AgPt2AsO4 (Immm)

AgPt2AsO4 was derived from AgPt2BiO4 (C2/m; itself made from PdCoO2 by substitution) by replacing Bi by As.

The geometry is from PBEsol (VASP, 520 eV cutoff) under symmetry constraints. Values from the machine-learned potential MACE-MPA-0 follow a separate relaxation.

Computing times, on virtual CPUs of a shared server
Method | k-points | One run
PBEsol (VASP) | 10×10×10 | 4.7 min on 2 CPUs
MACE-MPA-0 | n/a | under 1 s on 1 CPU
One run is the wall time to compute the 8-atom cell from scratch, at fixed geometry with those k-points, plus any analysis of its bands, orbitals and charges, which differs between methods.

The cell's proportions changed by 40% as it relaxed. A machine-learned potential finds that this structure, once disturbed, distorts and gains at least 178 meV per atom. The density of states is a broadened average over interpolated bands, and can be 20% or more from the value at the Fermi level itself.

The crystal is orthorhombic (Immm). Its primitive cell in POSCAR format:
AgPt2AsO4
1.0
0 3.2606 0
-1.2451 0 4.5445
6.8891 -1.6303 -0.5553
O Ag Pt As
4 1 2 1
Direct
0.1029 0.1029 0.2058
0.8971 0.8971 0.7942
0.5994 0.5994 0.1988
0.4006 0.4006 0.8012
0.5 0 0
0.7503 0.7503 0.5005
0.2497 0.2497 0.4995
0 0.5 0

Method | Formation energy (eV/atom) | Volume per atom (Å³) | Density of states at E_F (states/eV per atom)
PBEsol | −0.240 | 12.48 | 0.75
MACE-MPA-0 | −0.387 | 12.65 | n/a

It has no band gap in PBEsol, and the states at the Fermi level are mainly Pt d and O p.

At 0 K, MACE-MPA-0 finds it unstable, with imaginary vibration at the zone centre (down to 220i cm⁻¹).